Relaxed structures: Ga5PAs4

One point defect at a time was put into Ga5PAs4: Ga vacancy (site 2 of 5); As vacancy (site 1 of 4). The perfect cell has 30 atoms. Its lattice was held, and the atoms relaxed.

Ga5PAs4 (Cm), relaxed in r2SCAN (VASP):
{"group": "Cm", "cell": {"a": 6.887, "b": 3.976, "c": 16.392, "beta": 98.05}, "sites": [["As", "2a", 0.049, 0, 0.1468], ["As", "2a", 0.2513, 0, 0.7531], ["As", "2a", 0.3498, 0.5, 0.551], ["As", "2a", 0.4495, 0, 0.3489], ["Ga", "2a", 0.1018, 0.5, 0.8045], ["Ga", "2a", 0.2002, 0, 0.6022], ["Ga", "2a", 0.2998, 0.5, 0.4001], ["Ga", "2a", 0.3994, 0, 0.1979], ["Ga", "2a", 0.4988, 0.5, 0.9956], ["P", "2a", 0.1503, 0.5, 0.95]]}

Ga5PAs4 (Cm), relaxed in WC (GPAW):
{"group": "Cm", "cell": {"a": 6.918, "b": 3.994, "c": 16.46, "beta": 98.05}, "sites": [["As", "2a", 0.0489, 0, 0.1467], ["As", "2a", 0.2512, 0, 0.7531], ["As", "2a", 0.3502, 0.5, 0.551], ["As", "2a", 0.4497, 0, 0.3488], ["Ga", "2a", 0.1016, 0.5, 0.8044], ["Ga", "2a", 0.2006, 0, 0.6022], ["Ga", "2a", 0.3001, 0.5, 0.4], ["Ga", "2a", 0.3993, 0, 0.1979], ["Ga", "2a", 0.4985, 0.5, 0.9956], ["P", "2a", 0.1501, 0.5, 0.9502]]}

A neutral Ga vacancy (site 2 of 5) in Ga5PAs4 (Cm), 30-atom cell, relaxed in r2SCAN (VASP):
29
Lattice="0 6.8873 0 5.9646 -3.4436 0 -1.9882 -1.1479 -16.23" pbc="T T T"
Ga 2.008 -1.155 -16.225
Ga -1.984 -1.127 -16.225
Ga -0.008 2.291 -16.227
As 2.18 -1.255 -13.756
As -0.188 2.187 -13.766
As 3.98 2.515 -13.756
Ga 1.987 1.152 -13.059
Ga 0.003 4.588 -13.059
As 3.966 -2.302 -10.785
As 1.982 1.145 -10.587
As -0.005 4.587 -10.587
Ga 3.969 -0.063 -9.813
Ga -0.058 0.025 -9.813
Ga 2.031 3.469 -9.805
As -0.01 0.006 -7.318
As 3.977 -0.011 -7.318
As 1.993 3.446 -7.315
Ga 1.985 -1.148 -6.48
Ga -0.002 2.295 -6.471
Ga 3.975 2.293 -6.48
As 1.988 -1.145 -4.005
As 0.005 2.299 -3.991
As 3.979 2.294 -4.005
Ga 3.974 -2.297 -3.152
Ga 1.996 1.145 -3.144
Ga 0.001 4.6 -3.144
P 3.977 -2.295 -0.776
P 1.999 1.147 -0.77
P 0.005 4.601 -0.77

A neutral Ga vacancy (site 2 of 5) in Ga5PAs4 (Cm), 30-atom cell, relaxed in PBEsol (VASP):
29
Lattice="0 6.8787 0 5.9571 -3.4393 0 -1.9857 -1.1464 -16.2067" pbc="T T T"
Ga 2.008 -1.155 -16.18
Ga -1.982 -1.123 -16.18
Ga -0.011 2.287 -16.184
As 2.231 -1.286 -13.705
As -0.236 2.157 -13.714
As 3.973 2.575 -13.705
Ga 1.986 1.148 -13.054
Ga 0.001 4.586 -13.054
As 3.962 -2.298 -10.89
As 1.981 1.144 -10.581
As -0.005 4.583 -10.581
Ga 3.966 -0.085 -9.817
Ga -0.076 0.038 -9.817
Ga 2.049 3.476 -9.811
As -0.012 0.009 -7.321
As 3.973 -0.015 -7.321
As 1.993 3.443 -7.32
Ga 1.981 -1.146 -6.475
Ga 0 2.293 -6.46
Ga 3.97 2.289 -6.475
As 1.983 -1.144 -3.997
As 0.005 2.296 -3.977
As 3.973 2.289 -3.997
Ga 3.965 -2.297 -3.135
Ga 1.993 1.142 -3.124
Ga 0 4.595 -3.124
P 3.969 -2.294 -0.757
P 1.998 1.144 -0.749
P 0.004 4.598 -0.749

A neutral Ga vacancy (site 2 of 5) in Ga5PAs4 (Cm), 30-atom cell, relaxed in WC (GPAW):
29
Lattice="0 6.9179 0 5.9911 -3.459 0 -1.997 -1.153 -16.2978" pbc="T T T"
Ga 3.998 -4.588 -16.26
Ga 2.02 -1.162 -16.26
Ga -0.012 2.299 -16.265
As 2.248 -1.296 -13.774
As -0.24 2.167 -13.783
As 3.996 2.595 -13.774
Ga 1.998 1.154 -13.128
Ga 0.001 4.612 -13.128
As 3.984 -2.312 -10.968
As 1.991 1.15 -10.641
As -0.006 4.608 -10.641
Ga 3.987 -0.09 -9.876
Ga -0.081 0.039 -9.876
Ga 2.063 3.497 -9.87
As -0.012 0.009 -7.367
As 3.996 -0.015 -7.367
As 2.004 3.463 -7.366
Ga 1.993 -1.152 -6.513
Ga 0 2.306 -6.498
Ga 3.992 2.302 -6.513
As 1.995 -1.15 -4.023
As 0.006 2.309 -4.002
As 3.996 2.303 -4.023
Ga 3.989 -2.309 -3.156
Ga 2.006 1.148 -3.145
Ga 0 4.622 -3.145
P 3.991 -2.308 -0.756
P 2.01 1.15 -0.749
P 0.004 4.625 -0.749

A neutral As vacancy (site 1 of 4) in Ga5PAs4 (Cm), 30-atom cell, spin-polarized, relaxed in r2SCAN (VASP):
29
Lattice="0 6.8873 0 5.9646 -3.4436 0 -1.9882 -1.1479 -16.23" pbc="T T T"
Ga 1.976 -1.16 -16.201
Ga -0.017 2.291 -16.201
As 2.013 -1.166 -13.776
As -0.004 2.326 -13.776
Ga 2.244 1.295 -13.151
Ga 4.015 -2.605 -13.117
Ga -0.249 4.779 -13.117
As 3.988 -2.316 -10.624
As 2.018 1.165 -10.644
As -0.012 4.612 -10.624
Ga 0.011 0.006 -9.773
Ga 3.982 0.007 -9.785
Ga 1.997 3.445 -9.785
As 0.012 0.007 -7.291
As 3.98 -0.009 -7.304
As 1.982 3.451 -7.304
Ga 1.995 -1.149 -6.452
Ga 0.003 2.302 -6.452
Ga 3.974 2.294 -6.476
As 1.992 -1.156 -3.976
As -0.005 2.303 -3.976
As 3.963 2.288 -3.992
Ga 3.985 -2.311 -3.139
Ga 1.969 1.137 -3.131
Ga -0.009 4.607 -3.139
P 3.959 -2.305 -0.75
P 1.972 1.139 -0.736
P -0.017 4.582 -0.75
Ga 5.941 3.43 -0.098

A neutral As vacancy (site 1 of 4) in Ga5PAs4 (Cm), 30-atom cell, spin-polarized, relaxed in PBEsol (VASP):
29
Lattice="0 6.8787 0 5.9571 -3.4393 0 -1.9857 -1.1464 -16.2067" pbc="T T T"
Ga 1.98 -1.151 -16.179
Ga -0.007 2.29 -16.179
As 1.999 -1.145 -13.751
As 0.008 2.304 -13.751
Ga 3.998 -2.627 -13.129
Ga 2.293 1.324 -13.149
Ga -0.276 4.776 -13.129
As 3.975 -2.321 -10.634
As 2.004 1.157 -10.647
As -0.022 4.603 -10.634
Ga 0 0 -9.765
Ga 3.968 0.004 -9.784
Ga 1.987 3.434 -9.784
As 0.007 0.004 -7.282
As 3.97 -0.015 -7.301
As 1.972 3.445 -7.301
Ga 3.963 2.288 -6.467
Ga 1.988 -1.151 -6.438
Ga -0.003 2.297 -6.438
As 1.996 -1.155 -3.962
As -0.002 2.307 -3.962
As 3.959 2.286 -3.982
Ga 3.99 -2.309 -3.117
Ga 1.967 1.135 -3.115
Ga -0.005 4.61 -3.117
P 3.967 -2.3 -0.732
P 1.975 1.14 -0.726
P -0.008 4.586 -0.732
Ga 5.946 3.433 -0.03

A neutral As vacancy (site 1 of 4) in Ga5PAs4 (Cm), 30-atom cell, spin-polarized, relaxed in WC (GPAW):
29
Lattice="0 6.9179 0 5.9911 -3.459 0 -1.997 -1.153 -16.2978" pbc="T T T"
Ga 1.988 -1.161 -16.262
Ga -0.011 2.303 -16.262
As 2.016 -1.16 -13.822
As 0.003 2.326 -13.822
Ga 4.028 -2.645 -13.203
Ga 2.299 1.327 -13.231
Ga -0.277 4.811 -13.203
As 4.001 -2.331 -10.697
As 2.018 1.165 -10.714
As -0.018 4.631 -10.697
Ga 0.003 0.001 -9.821
Ga 3.993 0.008 -9.842
Ga 2.003 3.454 -9.842
As 0.008 0.005 -7.325
As 3.994 -0.014 -7.346
As 1.985 3.466 -7.346
Ga 2.001 -1.157 -6.477
Ga -0.002 2.311 -6.477
Ga 3.986 2.301 -6.506
As 2.007 -1.163 -3.987
As -0.003 2.32 -3.987
As 3.979 2.297 -4.007
Ga 4.012 -2.325 -3.139
Ga 1.975 1.14 -3.134
Ga -0.007 4.637 -3.139
P 3.988 -2.316 -0.734
P 1.982 1.144 -0.724
P -0.012 4.611 -0.734
Ga 5.975 3.45 -0.005
